Relaxed structures: WO3

A uniaxial stress strained WO3 along [11-20]. Positive strain is tensile. The atoms and the rest of the lattice relaxed, so that the only stress is the imposed one.

WO3 (P6/mmm), -1% uniaxial strain along [11-20], relaxed in PBE (VASP):
{"group": "Cmmm", "cell": {"a": 7.385, "b": 12.949, "c": 3.836}, "sites": [["O", "2c", 0, 0.5, 0.5], ["O", "4f", 0.25, 0.25, 0.5], ["O", "4i", 0, 0.2134, 0], ["O", "8p", 0.179, 0.3926, 0], ["W", "2b", 0, 0.5, 0], ["W", "4e", 0.25, 0.25, 0]]}

WO3 (P6/mmm), -0.5% uniaxial strain along [11-20], relaxed in PBE (VASP):
{"group": "Cmmm", "cell": {"a": 7.422, "b": 12.935, "c": 3.835}, "sites": [["O", "2c", 0, 0.5, 0.5], ["O", "4f", 0.25, 0.25, 0.5], ["O", "4i", 0, 0.214, 0], ["O", "8p", 0.1786, 0.3927, 0], ["W", "2b", 0, 0.5, 0], ["W", "4e", 0.25, 0.25, 0]]}

WO3 (P6/mmm), +0.5% uniaxial strain along [11-20], relaxed in PBE (VASP):
{"group": "Cmmm", "cell": {"a": 7.496, "b": 12.905, "c": 3.833}, "sites": [["O", "2c", 0, 0.5, 0.5], ["O", "4f", 0.25, 0.25, 0.5], ["O", "4i", 0, 0.215, 0], ["O", "8p", 0.1778, 0.3928, 0], ["W", "2b", 0, 0.5, 0], ["W", "4e", 0.25, 0.25, 0]]}

WO3 (P6/mmm), +1% uniaxial strain along [11-20], relaxed in PBE (VASP):
{"group": "Cmmm", "cell": {"a": 7.534, "b": 12.89, "c": 3.833}, "sites": [["O", "2c", 0, 0.5, 0.5], ["O", "4f", 0.25, 0.25, 0.5], ["O", "4i", 0, 0.2154, 0], ["O", "8p", 0.1774, 0.3928, 0], ["W", "2b", 0, 0.5, 0], ["W", "4e", 0.25, 0.25, 0]]}

WO3 (P6/mmm), +1% uniaxial strain along [11-20], other dimensions held, relaxed in PBE (VASP):
{"group": "Cmmm", "cell": {"a": 7.534, "b": 12.92, "c": 3.834}, "sites": [["O", "2c", 0, 0.5, 0.5], ["O", "4f", 0.25, 0.25, 0.5], ["O", "4i", 0, 0.2155, 0], ["O", "8p", 0.1772, 0.3927, 0], ["W", "2b", 0, 0.5, 0], ["W", "4e", 0.25, 0.25, 0]]}
